Relaxed structures: NiAl2

Films of NiAl2 with (11-20) faces were cut to different thicknesses. Each has the bulk's composition, and bare surfaces. The in-plane lattice was held at the bulk's, and all atoms relaxed.

The (11-20) surface of NiAl2 (P-3m1), 4.2 Å film, relaxed in PBEsol (Quantum ESPRESSO):
9
Lattice="6.0492 0 0 0 4.8117 0 0 0 15.781" pbc="T T F"
Al 1.837 0.725 6.416
Al 4.212 4.087 6.416
Ni 0 2.406 6.67
Ni 0 0 7.89
Al 4.162 1.631 7.89
Al 1.887 3.181 7.89
Ni 0 2.406 9.111
Al 1.837 0.725 9.364
Al 4.212 4.087 9.364

The (11-20) surface of NiAl2 (P-3m1), 5.6 Å film, relaxed in PBEsol (Quantum ESPRESSO):
12
Lattice="6.0492 0 0 0 4.8117 0 0 0 17.1715" pbc="T T F"
Al 1.823 0.772 6.426
Al 4.226 4.039 6.426
Ni 0 2.406 6.822
Ni 0 0 7.796
Al 4.158 1.581 7.878
Al 1.891 3.231 7.878
Al 1.891 0.825 9.294
Al 4.158 3.987 9.294
Ni 0 2.406 9.376
Ni 0 0 10.349
Al 4.226 1.634 10.746
Al 1.823 3.178 10.746

The (11-20) surface of NiAl2 (P-3m1), 7.0 Å film, relaxed in PBEsol (Quantum ESPRESSO):
15
Lattice="6.0492 0 0 0 4.8117 0 0 0 18.562" pbc="T T F"
Al 1.786 0.794 6.462
Al 4.263 4.018 6.462
Ni 0 2.406 6.79
Al 4.147 1.573 7.847
Al 1.903 3.238 7.847
Ni 0 0 7.895
Al 1.852 0.824 9.281
Ni 0 2.406 9.281
Al 4.197 3.988 9.281
Ni 0 0 10.667
Al 4.147 1.573 10.715
Al 1.903 3.238 10.715
Ni 0 2.406 11.772
Al 1.786 0.794 12.1
Al 4.263 4.018 12.1
